Relaxed structures from a DFT study of Au on Hf's site in HfO2 (Pca21)

They can include metastable forms and reference structures, such as a clean host or a free molecule. Learned potentials proposed many of the starting structures, and made any amorphous part.

A periodic cell (AuHf63O128, charge +1), relaxed in r2SCAN:
192
Lattice="0 10.0601 10.1175 0 10.0601 -10.1175 -10.4923 10.0601 0" pbc="T T T"
O -1.092 10.262 -8.947
O -3.825 14.892 -8.856
O -6.451 15.283 -8.846
O -1.904 12.935 -8.275
O -7.168 17.965 -8.304
Hf -0.166 8.861 -7.566
Hf -2.798 11.266 -7.568
Hf -5.422 13.919 -7.573
Hf -8.039 16.253 -7.574
O -1.409 10.243 -6.363
O -4.043 14.905 -6.32
O -6.667 15.272 -6.317
O -9.253 19.928 -6.341
O -0.7 7.888 -5.774
O -3.331 12.231 -5.771
O -5.952 12.917 -5.767
O -0.71 12.926 -5.753
O -8.579 17.258 -5.777
O -3.344 17.273 -5.795
O -5.956 17.939 -5.782
O -8.567 22.303 -5.772
Hf -2.451 8.889 -5.058
Hf -5.078 11.232 -5.052
Hf -10.318 21.293 -5.065
Hf -7.699 13.909 -5.047
Hf -2.454 13.912 -5.037
Hf -10.322 16.257 -5.043
Hf -5.075 16.265 -5.047
Hf -7.696 18.931 -5.043
O -1.191 5.204 -3.773
O -3.835 9.863 -3.791
O -1.212 10.245 -3.817
O -6.457 10.251 -3.787
O -9.079 14.894 -3.787
O -3.834 14.899 -3.79
O -6.456 15.266 -3.79
O -1.204 15.256 -3.788
O -9.084 19.929 -3.804
O -3.829 19.921 -3.791
O -6.456 20.305 -3.786
O -9.07 24.962 -3.783
O -1.917 7.872 -3.259
O -7.171 17.938 -3.25
O -1.911 17.9 -3.313
O -9.795 22.286 -3.257
O -4.546 12.229 -3.245
O -7.174 12.912 -3.228
O -1.927 12.91 -3.235
O -9.783 17.257 -3.243
O -4.547 17.257 -3.245
O -7.167 22.976 -3.249
Hf -0.138 3.822 -2.525
Hf -2.776 6.182 -2.508
Hf -5.408 8.876 -2.532
Hf -0.179 8.882 -2.534
Hf -8.042 11.213 -2.545
Hf -2.802 11.229 -2.521
Hf -5.419 13.912 -2.523
Hf -0.171 13.904 -2.518
Hf -8.042 16.262 -2.523
Hf -2.794 16.253 -2.532
Hf -5.428 18.944 -2.518
Hf -8.048 21.29 -2.526
O -1.61 20.112 -1.399
O -4.054 9.869 -1.259
O -6.693 10.212 -1.265
O -1.426 10.229 -1.277
O -9.257 14.882 -1.251
O -4.041 14.889 -1.259
O -6.641 15.294 -1.261
O -1.422 15.263 -1.262
O -9.304 19.925 -1.265
O -6.703 20.302 -1.255
O -9.285 24.97 -1.259
O -1.396 5.109 -1.241
O -4.13 19.948 -1.248
O -0.616 2.768 -0.662
O -3.314 7.181 -0.713
O -0.717 7.85 -0.739
O -5.933 7.871 -0.713
O -3.338 12.232 -0.714
O -5.986 12.905 -0.721
O -0.712 12.909 -0.715
O -8.576 17.251 -0.712
O -3.34 17.264 -0.746
O -5.965 17.94 -0.713
O -0.719 17.904 -0.727
O -8.582 22.3 -0.726
O -3.316 22.282 -0.71
O -5.952 22.979 -0.72
O -8.581 27.357 -0.743
O -8.506 12.214 -0.638
Hf -2.446 3.808 0.044
Hf -5.059 6.173 -0.002
Hf -7.633 8.835 0.009
Hf -2.45 8.878 0.003
Hf -5.069 11.237 0.012
Hf -2.451 13.915 0.008
Hf -7.661 13.991 0.036
Hf -10.312 16.256 0.008
Hf -5.061 16.274 -0.001
Hf -7.7 18.938 0.012
Hf -2.471 18.936 -0.016
Hf -10.316 21.293 0.004
Hf -5.088 21.299 0.015
Hf -7.698 23.973 0.006
Hf -10.325 26.318 -0.001
Au -10.072 11.295 0.218
O -1.2 10.244 1.249
O -1.214 5.242 1.281
O -9.022 9.918 1.262
O -3.817 9.876 1.266
O -6.42 10.245 1.284
O -9.085 14.894 1.29
O -3.823 14.914 1.271
O -6.45 15.285 1.268
O -1.203 15.293 1.273
O -9.067 19.937 1.268
O -3.78 19.963 1.274
O -6.434 20.296 1.273
O -9.07 24.966 1.271
O -4.541 7.199 1.8
O -1.917 7.893 1.81
O -4.536 12.244 1.806
O -7.161 12.933 1.826
O -1.912 12.923 1.813
O -9.781 17.265 1.805
O -4.518 17.282 1.795
O -7.156 17.946 1.829
O -1.901 17.985 1.832
O -9.781 22.294 1.814
O -4.532 22.308 1.82
O -7.156 22.971 1.807
O -9.762 27.345 1.794
O -9.804 12.233 1.986
Hf -2.804 6.215 2.534
Hf -5.387 8.878 2.546
Hf -0.169 8.891 2.527
Hf -2.786 11.24 2.531
Hf -5.4 13.926 2.549
Hf -0.169 13.914 2.536
Hf -2.786 16.275 2.54
Hf -5.405 18.946 2.544
Hf -8.036 21.294 2.538
Hf -0.206 3.939 2.584
Hf -7.941 11.256 2.609
Hf -8.045 16.282 2.559
O -1.429 5.226 3.808
O -4.029 9.881 3.794
O -6.634 10.24 3.819
O -1.407 10.25 3.771
O -9.293 14.924 3.822
O -4.03 14.912 3.799
O -6.655 15.28 3.798
O -1.413 15.278 3.807
O -9.279 19.928 3.802
O -4.036 19.939 3.799
O -6.656 20.307 3.799
O -9.283 24.964 3.798
O -0.705 7.886 4.319
O -3.324 12.238 4.342
O -5.957 12.904 4.329
O -0.697 12.914 4.342
O -3.327 17.271 4.336
O -5.942 17.947 4.347
O -8.565 22.288 4.34
O -8.572 17.268 4.353
Hf -2.447 8.89 5.047
Hf -5.061 11.236 5.082
Hf -7.688 13.936 5.079
Hf -2.437 13.908 5.079
Hf -10.328 16.291 5.101
Hf -5.061 16.268 5.075
Hf -7.69 18.945 5.066
Hf -10.316 21.288 5.056
O -1.202 10.242 6.281
O -3.815 14.903 6.327
O -6.445 15.272 6.323
O -9.067 19.906 6.349
O -4.547 12.24 6.863
O -1.891 12.903 6.883
O -9.788 17.26 6.882
O -4.523 17.25 6.883
O -7.145 17.937 6.867
O -9.758 22.287 6.855
Hf -0.24 8.888 7.604
Hf -2.803 11.222 7.595
Hf -5.417 13.912 7.596
Hf -8.044 16.266 7.589
O -9.403 20.043 8.846
O -4.033 14.886 8.854
O -6.663 15.28 8.857

A periodic cell (AuHf63O128, charge -3), relaxed in r2SCAN:
192
Lattice="0 10.0601 10.1175 0 10.0601 -10.1175 -10.4923 10.0601 0" pbc="T T T"
O -3.85 14.919 -8.857
O -6.455 15.276 -8.866
O -1.335 10.204 -8.811
O -9.014 19.776 -8.713
O -1.933 12.956 -8.264
O -7.124 17.91 -8.297
Hf -0.17 8.945 -7.634
Hf -2.766 11.202 -7.634
Hf -5.41 13.92 -7.605
Hf -8.049 16.275 -7.585
O -1.397 10.272 -6.305
O -4.044 14.909 -6.325
O -6.661 15.273 -6.33
O -9.26 19.869 -6.248
O -0.706 7.893 -5.769
O -3.307 12.231 -5.757
O -5.933 12.915 -5.816
O -8.553 17.241 -5.755
O -3.329 17.269 -5.786
O -5.951 17.95 -5.769
O -0.706 13.022 -5.595
O -8.46 22.219 -5.561
Hf -2.428 8.896 -5.066
Hf -5.056 11.248 -5.072
Hf -7.688 13.908 -5.062
Hf -10.318 16.275 -5.063
Hf -5.077 16.272 -5.055
Hf -10.296 21.326 -5.096
Hf -2.479 13.923 -5.022
Hf -7.708 18.945 -5.043
O -1.2 5.218 -3.806
O -3.822 9.882 -3.809
O -6.439 10.227 -3.828
O -1.199 10.275 -3.803
O -9.042 14.928 -3.805
O -3.843 14.928 -3.781
O -6.446 15.291 -3.793
O -1.215 15.296 -3.783
O -9.085 19.937 -3.77
O -3.816 19.952 -3.792
O -6.453 20.32 -3.797
O -9.073 24.982 -3.768
O -4.534 12.24 -3.251
O -7.098 12.887 -3.339
O -9.796 17.283 -3.255
O -4.546 17.289 -3.254
O -1.904 17.926 -3.293
O -1.92 7.909 -3.245
O -1.956 12.957 -3.185
O -7.176 17.959 -3.23
O -9.815 22.294 -3.201
O -7.168 23.016 -3.194
Hf -8.059 11.195 -2.591
Hf -0.175 3.816 -2.537
Hf -2.791 6.217 -2.536
Hf -5.416 8.899 -2.529
Hf -0.17 8.913 -2.541
Hf -2.793 11.239 -2.536
Hf -5.436 13.915 -2.524
Hf -0.183 13.93 -2.523
Hf -8.059 16.273 -2.524
Hf -2.795 16.295 -2.517
Hf -5.424 18.965 -2.522
Hf -8.059 21.316 -2.538
O -1.56 20.148 -1.388
O -1.433 5.312 -1.262
O -4.02 9.876 -1.279
O -6.603 10.321 -1.283
O -1.415 10.267 -1.276
O -4.05 14.912 -1.265
O -9.333 14.971 -1.264
O -6.682 15.289 -1.27
O -1.427 15.286 -1.263
O -9.296 19.947 -1.27
O -4.112 19.966 -1.266
O -6.697 20.317 -1.274
O -9.294 24.962 -1.256
O -8.488 12.471 -1.094
O -0.877 2.903 -0.92
O -3.347 7.229 -0.731
O -5.962 7.908 -0.739
O -0.704 7.925 -0.713
O -3.328 12.231 -0.716
O -0.708 12.932 -0.707
O -5.922 12.965 -0.673
O -8.591 17.285 -0.715
O -3.342 17.276 -0.723
O -0.689 17.932 -0.702
O -5.964 17.952 -0.714
O -8.577 22.299 -0.709
O -3.374 22.303 -0.714
O -5.96 22.996 -0.72
O -8.551 27.286 -0.663
Hf -2.421 3.853 -0.015
Hf -5.085 6.223 -0.001
Hf -7.737 8.947 -0.018
Hf -2.454 8.9 -0.012
Hf -5.081 11.241 -0.014
Hf -7.715 13.938 0.018
Hf -2.46 13.925 -0.007
Hf -10.351 16.282 0.003
Hf -5.07 16.275 0.001
Hf -7.71 18.955 -0.007
Hf -2.433 18.986 0.018
Hf -10.326 21.305 -0.009
Hf -5.098 21.306 0
Hf -7.699 23.992 -0.007
Hf -10.318 26.334 0.029
Au -9.836 12.035 0.474
O -6.452 10.246 1.248
O -1.218 10.257 1.246
O -9.094 19.934 1.239
O -3.897 19.912 1.249
O -1.224 5.232 1.263
O -3.838 9.879 1.253
O -9.094 14.917 1.3
O -3.838 14.903 1.258
O -6.457 15.29 1.27
O -1.214 15.256 1.256
O -6.483 20.313 1.255
O -9.072 24.945 1.271
O -4.531 7.216 1.799
O -1.925 7.888 1.792
O -4.565 12.234 1.819
O -1.934 12.912 1.796
O -9.79 17.272 1.82
O -4.551 17.258 1.816
O -1.897 17.895 1.806
O -7.175 17.951 1.811
O -9.795 22.29 1.797
O -4.537 22.289 1.808
O -7.157 22.976 1.787
O -7.215 12.919 1.85
O -9.806 27.286 1.85
Hf -2.808 6.204 2.52
Hf -5.433 8.884 2.524
Hf -0.185 8.891 2.512
Hf -2.811 11.237 2.525
Hf -5.44 13.914 2.536
Hf -0.173 13.919 2.521
Hf -8.051 16.268 2.545
Hf -2.795 16.266 2.528
Hf -5.422 18.956 2.513
Hf -8.043 21.297 2.505
Hf -0.221 3.882 2.628
Hf -8.059 11.183 2.583
O -9.932 12.066 2.558
O -9.279 19.931 3.741
O -1.428 5.231 3.799
O -4.043 9.874 3.79
O -6.647 10.233 3.792
O -1.426 10.239 3.764
O -9.282 14.905 3.836
O -4.054 14.905 3.786
O -6.665 15.285 3.796
O -1.419 15.284 3.78
O -4.024 19.932 3.777
O -6.654 20.313 3.773
O -9.301 24.956 3.794
O -0.699 7.888 4.317
O -3.336 12.238 4.317
O -0.723 12.912 4.286
O -8.575 17.266 4.35
O -3.325 17.266 4.342
O -5.946 17.948 4.324
O -8.564 22.302 4.281
O -5.936 12.934 4.354
Hf -2.45 13.92 5.041
Hf -7.69 18.952 5.041
Hf -10.325 21.291 5.011
Hf -2.438 8.888 5.073
Hf -5.065 11.239 5.064
Hf -7.687 13.926 5.099
Hf -10.321 16.294 5.107
Hf -5.072 16.271 5.056
O -9.091 19.942 6.234
O -1.187 10.259 6.281
O -3.823 14.918 6.311
O -6.442 15.288 6.324
O -9.772 22.32 6.73
O -1.931 12.909 6.778
O -4.556 12.251 6.857
O -9.79 17.282 6.895
O -4.545 17.278 6.859
O -7.164 17.953 6.855
Hf -2.774 11.252 7.614
Hf -5.41 13.928 7.595
Hf -8.055 16.297 7.619
Hf -0.16 8.959 7.663
O -9.101 19.815 8.742
O -4.038 14.922 8.845
O -6.657 15.295 8.848

A periodic cell (AuHf63O128, charge -2, atomic moments summing to 1 μB), relaxed in r2SCAN:
192
Lattice="0 10.0601 10.1175 0 10.0601 -10.1175 -10.4923 10.0601 0" pbc="T T T"
O -1.29 10.251 -8.871
O -3.853 14.906 -8.85
O -6.46 15.287 -8.858
O -9.065 19.946 -8.832
O -1.915 12.943 -8.267
O -7.164 17.951 -8.287
Hf -0.17 8.935 -7.63
Hf -2.791 11.223 -7.621
Hf -5.422 13.923 -7.592
Hf -8.046 16.274 -7.583
O -1.392 10.268 -6.346
O -4.048 14.909 -6.323
O -6.667 15.27 -6.328
O -9.234 19.85 -6.304
O -0.7 7.897 -5.787
O -3.312 12.23 -5.768
O -5.942 12.916 -5.787
O -3.332 17.267 -5.786
O -5.952 17.947 -5.776
O -8.554 17.233 -5.749
O -0.711 13.021 -5.577
O -8.409 22.186 -5.499
Hf -2.426 8.905 -5.075
Hf -5.063 11.237 -5.067
Hf -7.695 13.909 -5.051
Hf -10.32 16.275 -5.061
Hf -5.078 16.272 -5.054
Hf -7.703 18.944 -5.054
Hf -10.274 21.338 -5.132
Hf -2.48 13.924 -5.021
O -1.203 5.219 -3.804
O -3.824 9.876 -3.811
O -6.447 10.234 -3.814
O -1.198 10.279 -3.831
O -9.066 14.911 -3.799
O -3.846 14.921 -3.782
O -6.454 15.283 -3.796
O -1.214 15.291 -3.78
O -9.092 19.923 -3.793
O -3.828 19.932 -3.802
O -6.457 20.315 -3.798
O -9.069 24.975 -3.769
O -1.914 7.905 -3.261
O -4.541 12.233 -3.254
O -7.142 12.903 -3.27
O -1.903 17.916 -3.299
O -1.964 12.958 -3.176
O -9.795 17.269 -3.248
O -4.547 17.277 -3.25
O -7.176 17.953 -3.236
O -9.817 22.281 -3.203
O -7.16 23.019 -3.174
Hf -0.168 8.914 -2.555
Hf -8.06 21.307 -2.553
Hf -0.171 3.836 -2.535
Hf -2.787 6.217 -2.537
Hf -5.408 8.898 -2.538
Hf -8.062 11.196 -2.537
Hf -2.788 11.234 -2.537
Hf -5.429 13.912 -2.526
Hf -0.182 13.916 -2.524
Hf -8.054 16.267 -2.528
Hf -2.792 16.278 -2.525
Hf -5.432 18.956 -2.526
O -1.572 20.131 -1.401
O -1.422 5.263 -1.274
O -4.011 9.866 -1.28
O -6.584 10.298 -1.278
O -1.405 10.256 -1.287
O -9.291 14.927 -1.27
O -4.044 14.902 -1.263
O -6.666 15.286 -1.272
O -1.422 15.282 -1.259
O -9.289 19.935 -1.277
O -4.113 19.955 -1.268
O -6.695 20.313 -1.274
O -9.291 24.948 -1.258
O -0.757 2.959 -0.772
O -8.51 12.292 -0.824
O -3.334 7.214 -0.727
O -5.953 7.895 -0.741
O -0.703 7.898 -0.722
O -3.323 12.226 -0.714
O -5.929 12.949 -0.694
O -0.705 12.927 -0.7
O -8.584 17.261 -0.711
O -3.342 17.265 -0.73
O -5.961 17.946 -0.715
O -0.69 17.928 -0.704
O -8.569 22.29 -0.709
O -3.332 22.288 -0.711
O -5.943 22.996 -0.703
O -8.532 27.255 -0.651
Hf -2.441 3.862 0.006
Hf -5.078 6.211 -0.003
Hf -7.695 8.918 -0.029
Hf -2.443 8.892 -0.013
Hf -5.071 11.234 -0.01
Hf -7.704 13.928 -0.004
Hf -2.455 13.919 -0.002
Hf -10.346 16.255 -0.001
Hf -5.076 16.262 -0.001
Hf -7.707 18.944 -0.008
Hf -2.461 18.956 -0.006
Hf -10.316 21.299 -0.012
Hf -5.093 21.301 0.001
Hf -7.7 23.984 -0.004
Hf -10.31 26.325 0.017
Au -10.246 11.441 0.156
O -6.443 10.238 1.25
O -1.208 10.251 1.242
O -9.086 19.927 1.242
O -1.24 5.243 1.264
O -3.827 9.878 1.25
O -9.118 14.842 1.285
O -3.837 14.905 1.261
O -6.47 15.28 1.265
O -1.211 15.275 1.267
O -3.87 19.919 1.251
O -6.471 20.305 1.255
O -9.077 24.952 1.276
O -4.541 7.21 1.797
O -1.925 7.894 1.802
O -4.557 12.234 1.822
O -7.21 12.907 1.815
O -1.927 12.918 1.809
O -9.79 17.245 1.81
O -4.545 17.26 1.808
O -7.175 17.939 1.816
O -1.91 17.945 1.818
O -9.792 22.288 1.804
O -4.54 22.294 1.813
O -7.161 22.978 1.8
O -9.792 27.326 1.833
Hf -2.8 6.203 2.524
Hf -5.422 8.888 2.524
Hf -0.176 8.882 2.511
Hf -2.801 11.233 2.525
Hf -5.432 13.916 2.535
Hf -0.173 13.916 2.529
Hf -8.058 16.247 2.537
Hf -2.792 16.271 2.531
Hf -5.425 18.947 2.519
Hf -8.045 21.293 2.513
Hf -0.205 3.856 2.631
Hf -8.034 11.219 2.594
O -9.831 12.143 2.592
O -9.281 19.931 3.749
O -1.428 5.228 3.806
O -4.034 9.874 3.784
O -6.631 10.241 3.795
O -1.411 10.241 3.762
O -9.272 14.899 3.838
O -4.044 14.907 3.785
O -6.659 15.284 3.793
O -1.42 15.281 3.789
O -4.026 19.934 3.776
O -6.657 20.311 3.778
O -9.299 24.962 3.794
O -0.695 7.884 4.318
O -3.322 12.229 4.335
O -5.927 12.933 4.343
O -0.709 12.919 4.323
O -8.573 17.264 4.338
O -3.322 17.27 4.338
O -5.941 17.95 4.33
O -8.568 22.301 4.305
Hf -7.692 18.948 5.049
Hf -10.316 21.286 5.031
Hf -2.436 8.883 5.06
Hf -5.066 11.233 5.057
Hf -7.675 13.925 5.112
Hf -2.447 13.915 5.056
Hf -10.319 16.28 5.098
Hf -5.067 16.271 5.057
O -9.083 19.958 6.242
O -1.196 10.257 6.279
O -3.82 14.912 6.317
O -6.435 15.281 6.324
O -1.923 12.913 6.843
O -9.775 22.302 6.818
O -4.555 12.24 6.859
O -9.783 17.271 6.888
O -4.536 17.27 6.862
O -7.156 17.943 6.853
Hf -0.166 8.926 7.635
Hf -2.796 11.227 7.59
Hf -5.404 13.922 7.602
Hf -8.044 16.285 7.619
O -9.062 19.709 8.703
O -4.029 14.915 8.851
O -6.648 15.282 8.851

A periodic cell (AuHf63O128, atomic moments summing to 0.9 μB), relaxed in r2SCAN:
192
Lattice="0 10.0601 10.1175 0 10.0601 -10.1175 -10.4923 10.0601 0" pbc="T T T"
O -1.193 10.319 -8.914
O -3.846 14.905 -8.848
O -6.461 15.292 -8.848
O -1.913 12.955 -8.262
O -7.193 17.983 -8.289
Hf -0.174 8.9 -7.594
Hf -2.804 11.263 -7.585
Hf -5.431 13.928 -7.576
Hf -8.046 16.274 -7.577
O -1.404 10.261 -6.354
O -4.049 14.91 -6.318
O -6.673 15.274 -6.318
O -9.248 19.904 -6.336
O -0.699 7.899 -5.784
O -3.329 12.237 -5.767
O -5.953 12.92 -5.767
O -8.572 17.251 -5.757
O -3.343 17.274 -5.783
O -5.957 17.941 -5.78
O -0.708 12.96 -5.695
O -8.523 22.269 -5.695
Hf -2.443 8.898 -5.064
Hf -5.077 11.237 -5.053
Hf -10.307 21.305 -5.077
Hf -7.703 13.908 -5.042
Hf -2.463 13.918 -5.027
Hf -10.325 16.268 -5.05
Hf -5.08 16.267 -5.044
Hf -7.698 18.938 -5.046
O -1.196 5.211 -3.779
O -3.831 9.873 -3.798
O -6.457 10.243 -3.795
O -1.206 10.256 -3.817
O -9.083 14.895 -3.784
O -3.839 14.908 -3.784
O -6.46 15.271 -3.788
O -1.206 15.271 -3.782
O -9.085 19.931 -3.802
O -3.828 19.927 -3.794
O -6.456 20.309 -3.788
O -9.068 24.971 -3.774
O -1.916 7.884 -3.26
O -1.903 17.911 -3.293
O -4.548 12.23 -3.243
O -7.175 12.907 -3.225
O -1.939 12.926 -3.217
O -9.789 17.261 -3.241
O -4.547 17.266 -3.244
O -7.172 17.944 -3.242
O -9.8 22.285 -3.238
O -7.164 22.985 -3.23
Hf -0.152 3.827 -2.525
Hf -2.782 6.196 -2.516
Hf -5.404 8.888 -2.534
Hf -0.175 8.893 -2.537
Hf -8.06 11.176 -2.532
Hf -2.797 11.233 -2.524
Hf -5.433 13.91 -2.519
Hf -0.175 13.909 -2.518
Hf -8.048 16.264 -2.523
Hf -2.792 16.267 -2.527
Hf -5.428 18.949 -2.521
Hf -8.05 21.295 -2.529
O -1.543 20.158 -1.378
O -1.411 5.158 -1.251
O -4.022 9.863 -1.266
O -1.414 10.243 -1.277
O -6.606 10.276 -1.265
O -9.274 14.895 -1.255
O -4.048 14.896 -1.256
O -6.66 15.29 -1.261
O -1.422 15.274 -1.258
O -9.295 19.928 -1.271
O -4.098 19.946 -1.258
O -6.688 20.307 -1.26
O -9.289 24.948 -1.257
O -0.687 2.849 -0.661
O -3.324 7.193 -0.714
O -5.948 7.887 -0.731
O -0.717 7.867 -0.732
O -8.589 12.212 -0.669
O -3.342 12.235 -0.716
O -5.986 12.919 -0.705
O -0.715 12.916 -0.709
O -8.581 17.255 -0.71
O -3.336 17.268 -0.733
O -5.961 17.945 -0.713
O -0.698 17.927 -0.706
O -8.577 22.295 -0.717
O -3.322 22.286 -0.707
O -5.952 22.982 -0.713
O -8.54 27.27 -0.671
Hf -2.464 3.838 0.036
Hf -5.076 6.196 -0.004
Hf -7.679 8.887 -0.039
Hf -2.451 8.887 0
Hf -5.071 11.232 0.001
Hf -2.456 13.92 0.008
Hf -7.685 13.955 0.021
Hf -10.327 16.259 0.005
Hf -5.07 16.269 0
Hf -7.702 18.943 0.005
Hf -2.462 18.952 -0.023
Hf -10.319 21.296 -0.001
Hf -5.085 21.299 0.007
Hf -7.702 23.98 0.007
Hf -10.314 26.322 0.009
Au -10.21 11.375 0.22
O -9.097 9.954 1.231
O -1.21 10.251 1.249
O -1.237 5.26 1.277
O -3.834 9.879 1.26
O -6.454 10.25 1.271
O -9.107 14.879 1.287
O -3.832 14.916 1.27
O -6.467 15.282 1.264
O -1.211 15.294 1.275
O -9.078 19.936 1.253
O -3.816 19.949 1.265
O -6.449 20.304 1.266
O -9.079 24.964 1.279
O -4.555 7.208 1.802
O -1.93 7.901 1.814
O -4.548 12.242 1.815
O -7.172 12.928 1.821
O -1.922 12.925 1.816
O -9.789 17.26 1.807
O -4.533 17.274 1.803
O -7.165 17.948 1.823
O -1.916 17.998 1.824
O -9.79 22.296 1.81
O -4.539 22.31 1.816
O -7.162 22.979 1.809
O -9.786 27.345 1.818
O -9.78 12.232 2.232
Hf -2.815 6.222 2.536
Hf -5.416 8.887 2.537
Hf -0.176 8.891 2.522
Hf -2.799 11.238 2.532
Hf -5.412 13.925 2.544
Hf -0.173 13.92 2.539
Hf -8.052 16.274 2.549
Hf -2.789 16.283 2.536
Hf -5.412 18.952 2.534
Hf -8.044 21.296 2.528
Hf -0.22 3.945 2.602
Hf -7.967 11.239 2.589
O -1.434 5.239 3.815
O -4.035 9.879 3.792
O -6.634 10.245 3.817
O -1.411 10.251 3.773
O -9.29 14.926 3.83
O -4.035 14.915 3.795
O -6.661 15.285 3.796
O -1.42 15.287 3.803
O -9.283 19.935 3.767
O -4.035 19.944 3.791
O -6.658 20.313 3.791
O -9.295 24.969 3.802
O -0.7 7.891 4.324
O -3.323 12.238 4.344
O -5.947 12.919 4.338
O -0.702 12.924 4.344
O -8.573 17.271 4.346
O -3.325 17.276 4.336
O -5.94 17.951 4.34
O -8.573 22.297 4.329
Hf -10.319 21.286 5.046
Hf -2.439 8.888 5.062
Hf -5.062 11.237 5.074
Hf -7.686 13.937 5.09
Hf -2.441 13.916 5.074
Hf -10.323 16.296 5.109
Hf -5.063 16.271 5.07
Hf -7.689 18.95 5.055
O -1.2 10.249 6.29
O -3.817 14.907 6.328
O -6.441 15.277 6.326
O -9.078 19.946 6.268
O -4.546 12.238 6.867
O -1.906 12.911 6.882
O -9.78 17.269 6.894
O -4.527 17.26 6.876
O -7.153 17.945 6.866
O -9.777 22.278 6.872
Hf -0.178 8.914 7.625
Hf -2.792 11.221 7.592
Hf -5.413 13.914 7.599
Hf -8.04 16.274 7.612
O -9.119 19.761 8.747
O -4.037 14.899 8.857
O -6.655 15.273 8.854

A periodic cell (AuHf31O64, charge +1), relaxed in r2SCAN:
96
Lattice="10.4923 0 0 5.2462 -10.0601 0 5.2462 0 -10.1175" pbc="T T T"
Hf 13.291 -6.185 -10.091
Hf 18.478 -6.216 -10.069
Hf 15.903 -3.868 -10.116
Au 10.68 -8.792 -9.909
O 14.518 -9.882 -8.861
O 19.756 -9.818 -8.872
O 6.588 -0.154 -8.914
O 11.913 -0.179 -8.868
O 11.864 -5.237 -8.832
O 17.115 -5.222 -8.83
O 9.239 -4.795 -8.832
O 14.487 -4.836 -8.846
O 16.429 -7.87 -8.318
O 8.569 -7.175 -8.266
O 13.804 -7.204 -8.297
O 5.919 -2.864 -8.287
O 11.172 -2.864 -8.313
O 8.511 -2.118 -8.27
O 13.795 -2.125 -8.294
O 11.207 -7.896 -8.184
Hf 13.015 -8.913 -7.568
Hf 18.144 -8.858 -7.568
Hf 15.547 -6.196 -7.567
Hf 7.668 -3.84 -7.573
Hf 12.919 -3.841 -7.572
Hf 5.056 -1.197 -7.565
Hf 10.321 -1.181 -7.583
Hf 10.26 -6.117 -7.537
O 6.475 -0.202 -6.361
O 9.071 -9.869 -6.348
O 14.331 -9.877 -6.308
O 6.435 -5.215 -6.308
O 11.681 -5.193 -6.307
O 9.055 -4.839 -6.307
O 14.299 -4.837 -6.312
O 11.685 -0.175 -6.344
O 7.142 -7.881 -5.77
O 12.392 -7.874 -5.828
O 9.774 -7.195 -5.757
O 15.018 -7.204 -5.772
O 7.159 -2.868 -5.753
O 12.398 -2.845 -5.783
O 4.544 -2.172 -5.774
O 9.788 -2.177 -5.776
Hf 10.664 -8.89 -5.072
Hf 13.284 -1.173 -5.066
Hf 15.897 -8.894 -5.044
Hf 8.031 -6.217 -5.022
Hf 13.281 -6.201 -5.043
Hf 5.413 -3.862 -5.037
Hf 10.663 -3.846 -5.015
Hf 8.05 -1.193 -5.037
O 9.277 -9.883 -3.811
O 14.524 -9.888 -3.787
O 6.654 -5.234 -3.776
O 11.918 -5.22 -3.778
O 9.285 -4.859 -3.78
O 14.54 -4.861 -3.78
O 6.651 -0.191 -3.818
O 11.896 -0.186 -3.842
O 11.208 -7.894 -3.264
O 3.338 -2.192 -3.262
O 5.957 -7.917 -3.228
O 8.557 -7.224 -3.215
O 13.842 -7.22 -3.247
O 5.962 -2.868 -3.236
O 11.219 -2.875 -3.22
O 8.586 -2.187 -3.235
Hf 7.687 -8.96 -2.525
Hf 12.954 -8.894 -2.537
Hf 5.104 -6.226 -2.535
Hf 10.305 -6.228 -2.52
Hf 7.707 -3.863 -2.516
Hf 12.957 -3.875 -2.503
Hf 5.082 -1.177 -2.542
Hf 10.352 -1.168 -2.509
O 1.398 -0.381 -1.371
O 9.152 -9.86 -1.268
O 14.382 -9.867 -1.276
O 11.68 -5.251 -1.253
O 6.467 -5.241 -1.253
O 9.079 -4.848 -1.251
O 6.499 -0.217 -1.282
O 3.835 -4.945 -1.246
O 7.092 -7.948 -0.656
O 12.398 -7.896 -0.729
O 9.724 -7.232 -0.711
O 1.953 -2.95 -0.66
O 7.168 -2.881 -0.697
O 4.535 -2.208 -0.743
O 9.799 -2.176 -0.705
O 4.548 -7.186 -0.62
Hf 2.814 -1.2 -0.056
Hf 10.675 -8.909 -0.006
Hf 5.413 -3.881 0.001
Hf 8.05 -1.178 -0.025
